Relaxed structures: AuAg9In2

One point defect at a time was put into AuAg9In2: Ag vacancy (site 1 of 4); In vacancy; Au interstitial. The perfect cell has 24 atoms. Its lattice was held, and the atoms relaxed.

A neutral Ag vacancy (site 1 of 4) in AuAg9In2 (P4/mmm), 24-atom cell, relaxed in PBEsol (VASP):
23
Lattice="-4.105 4.105 0 -4.105 -4.105 0 4.105 0 12.3707" pbc="T T T"
Au -4.105 -0.003 0.037
Au 0 0.003 0.037
Ag -6.103 -2.052 0.053
Ag -2.107 -2.052 0.053
Ag -6.158 0 2
Ag -2.053 0 2
Ag -4.105 2.052 1.99
In -4.105 -0.055 3.981
In 0 0.055 3.981
Ag -2.028 -2.052 4.083
Ag -2.077 2.052 4.083
Ag -4.105 -2.052 6.142
Ag -6.157 0 6.169
Ag -2.052 0 6.169
Ag -4.105 2.052 6.179
Ag -2.063 -2.052 8.273
In -4.105 0.002 8.305
In 0 -0.002 8.305
Ag -2.042 2.052 8.273
Ag 0 -2.052 10.385
Ag -2.053 0 10.405
Ag 2.052 0 10.405
Ag 0 2.052 10.39

A neutral In vacancy in AuAg9In2 (P4/mmm), 24-atom cell, relaxed in PBEsol (VASP):
{"group": "I4mm", "cell": {"a": 5.805, "c": 24.741}, "sites": [["Ag", "4b", 0, 0.5, 0.0022], ["Ag", "4b", 0, 0.5, 0.165], ["Ag", "4b", 0, 0.5, 0.3329], ["Ag", "8c", 0.2465, 0.2465, 0.0834], ["Ag", "8c", 0.2473, 0.2473, 0.2471], ["Ag", "8c", 0.2496, 0.2496, 0.4195], ["Au", "2a", 0, 0, 0.0019], ["Au", "2a", 0, 0, 0.501], ["In", "2a", 0, 0, 0.3331], ["In", "2a", 0, 0, 0.6639], ["In", "2a", 0, 0, 0.8352]]}

A neutral Au interstitial in AuAg9In2 (P4/mmm), 24-atom cell, relaxed in PBEsol (VASP):
25
Lattice="-4.105 4.105 0 -4.105 -4.105 0 4.105 0 12.3707" pbc="T T T"
Ag -3.607 -2.24 1.83
Ag -6.034 -0.542 1.837
Ag -1.888 0.153 1.809
Ag -4.276 1.9 1.782
In 0.096 -0.182 3.92
Ag -2.365 -1.029 4.145
In -5.484 0.733 4.109
Ag -3.038 1.457 4.082
Au -4.809 -1.779 4.174
Ag -1.808 0.373 6.346
Ag -3.432 -2.277 6.399
Ag -0.297 -2.1 6.357
Ag -1.971 3.479 6.378
In -3.919 -0.161 8.237
In 0.16 -0.158 8.369
Ag -1.868 -2.24 8.53
Ag -1.886 1.896 8.533
Ag 0.164 -2.23 10.361
Ag -1.897 -0.176 10.355
Ag 2.222 -0.173 10.372
Ag 0.162 1.89 10.364
Ag -1.892 -2.228 12.175
Ag -1.905 1.873 12.175
Au -3.942 -0.166 12.296
Au 0.148 -0.181 12.333
